Relaxed structures: LuYPCl

Films of LuYPCl with (11-20) faces were cut to different thicknesses. Each has the bulk's composition, and bare surfaces. The in-plane lattice was held at the bulk's, and all atoms relaxed.

The (11-20) surface of LuYPCl (R3m), 3.9 Å film, relaxed in PBEsol (VASP):
8
Lattice="6.7616 0 0 -2.2691 6.3937 0 0 0 14.9585" pbc="T T F"
Cl -1.063 3.183 6.092
P 3.327 0.013 6.574
Lu 1.078 1.409 6.943
Y 3.396 4.986 6.864
Lu -0.056 4.606 8.015
Y 4.531 1.789 8.095
P 2.193 3.21 8.385
Cl -2.198 6.38 8.866

The (11-20) surface of LuYPCl (R3m), 5.9 Å film, relaxed in PBEsol (VASP):
12
Lattice="6.7616 0 0 -2.2691 6.3937 0 0 0 16.917" pbc="T T F"
P 1.049 6.387 6.362
Cl -1.076 3.209 6.636
Lu 1.24 1.544 6.714
Y 3.237 4.848 6.676
Cl 0.041 0.002 8.459
Y 4.36 1.481 8.459
P 2.206 3.181 8.459
Lu 0.173 4.921 8.459
Lu 1.24 1.544 10.203
Y 3.237 4.848 10.241
Cl -1.076 3.209 10.281
P 1.049 6.387 10.555

The (11-20) surface of LuYPCl (R3m), 7.8 Å film, relaxed in PBEsol (VASP):
16
Lattice="6.7616 0 0 -2.2691 6.3937 0 0 0 18.8755" pbc="T T F"
P 1.039 6.392 6.366
Cl -1.081 3.212 6.578
Y 3.293 4.938 6.73
Lu 1.157 1.456 6.779
Y 4.332 1.497 8.443
P 2.207 3.175 8.415
Lu 0.205 4.898 8.425
Cl 0.056 0.007 8.691
Cl -1.079 3.203 10.185
Y 3.197 4.693 10.432
Lu 1.34 1.701 10.451
P 1.072 6.372 10.461
Y 4.427 1.742 12.145
Lu 0.023 4.653 12.097
Cl 0.054 0.015 12.298
P 2.174 3.195 12.51
